Trigonal Ba3Ge6N4O9 from first principles

This crystal was built from Ba3Si6N4O9 (P3) by replacing Si by Ge.

Method
Structure relaxed by PBEsol in the program GPAW. Relaxed separately: the machine-learned potential MACE-MPA-0.

Computing times, on virtual CPUs of a shared server
Method | k-points | One run
PBEsol (GPAW) | 3×3×3 | 4.7 min on 6 CPUs
MACE-MPA-0 | n/a | 1 s on 1 CPU
One run is the wall time to compute the 22-atom cell from scratch, at fixed geometry with those k-points, plus any analysis of its bands, orbitals and charges, which differs between methods.

Structure
{"space_group": "P3 (No. 143)", "abc_angstrom": [7.547, 7.547, 6.983], "angles": [90, 90, 120], "sites": [["N", "1a", 0, 0, 0.1013], ["N", "3d", 0.4174, 0.2936, 0.2125], ["O", "3d", 0.116, 0.4232, 0.0767], ["O", "3d", 0.2961, 0.2886, 0.798], ["O", "3d", 0.0084, 0.3738, 0.5013], ["Ge", "3d", 0.4436, 0.0655, 0.2659], ["Ge", "3d", 0.2191, 0.256, 0.0374], ["Ba", "1b", 0.3333, 0.6667, 0.7027], ["Ba", "1a", 0, 0, 0.5638], ["Ba", "1c", 0.6667, 0.3333, 0.7344]]}

Ge has 2 N at 1.84 to 1.87 and 2 O at 1.74 to 1.81 Å.

Stability
At 0 K, MACE-MPA-0 finds no imaginary vibration at the zone centre.

Properties
Property | PBEsol | MACE-MPA-0
Band gap (eV) | 2.96 | n/a
Formation energy (eV/atom) | −1.626 | −1.702
Volume per atom (Å³) | 15.66 | 16.25
Bulk modulus (GPa) | n/a | 64
Harmonic-mean electron mass (m_e) | 0.378 | n/a

In PBEsol the gap is indirect; the valence edge is mainly O p and N p; the conduction edge is mainly Ge s, N s and O p.